MoCoCu2 (Amm2)

The starting structure is that of Mo (Fm-3m), with 1/2 of the Mo replaced by Cu and 1/4 of the Mo replaced by Co in one ordered arrangement.

We optimised the atoms and lattice with plane-wave PBE in VASP, keeping the symmetry. For comparison we relaxed it with the machine-learned potential SevenNet-0.

Computing times, on virtual CPUs of a shared server
Method | k-points | One run
PBE (VASP) | 9×9×9 | 2.9 min on 16 CPUs
SevenNet-0 | n/a | under 1 s on 1 CPU
One run is the wall time to compute the 8-atom cell from scratch, at fixed geometry with those k-points, plus any analysis of its bands, orbitals and charges, which differs between methods.

The density of states is a broadened average over interpolated bands, and can be 20% or more from the value at the Fermi level itself. Bulk MoCoCu2 was computed with parallel spins. At its relaxed geometry under PBE, one antiparallel start ends within 15 meV per magnetic atom, so the true order is left open. The k-mesh alone can make changes of about 3% in the density of states, so its trend here is hardly resolved.

data_MoCoCu2
_symmetry_space_group_name_H-M 'Amm2'
_symmetry_Int_Tables_number 38
_cell_length_a 4.294
_cell_length_b 5.137
_cell_length_c 9.153
_cell_angle_alpha 90
_cell_angle_beta 90
_cell_angle_gamma 90
loop_
_atom_site_label
_atom_site_fract_x
_atom_site_fract_y
_atom_site_fract_z
Co1 0.5 0 0.2889
Co2 0 0 0.4567
Cu1 0 0 0.9509
Cu2 0 0.2449 0.2117
Cu3 0.5 0 0.7942
Mo1 0.5 0.2559 0.043

Property | PBE | SevenNet-0
Formation energy (eV/atom) | 0.233 | 0.194
Spin moment per atom (μB) | 0.11 | n/a
Volume per atom (Å³) | 12.62 | 12.58
Bulk modulus (GPa) | n/a | 182
Density of states at E_F (states/eV per atom) | 0.87 | n/a

It has no band gap in PBE, and the states at the Fermi level are mainly Co d and Mo d. The force field EAM has no result, as it relaxes the parent to another structure.

At 0 K, SevenNet-0 finds no imaginary vibration in a supercell of 64 atoms. In PBE it is unstable against its elements.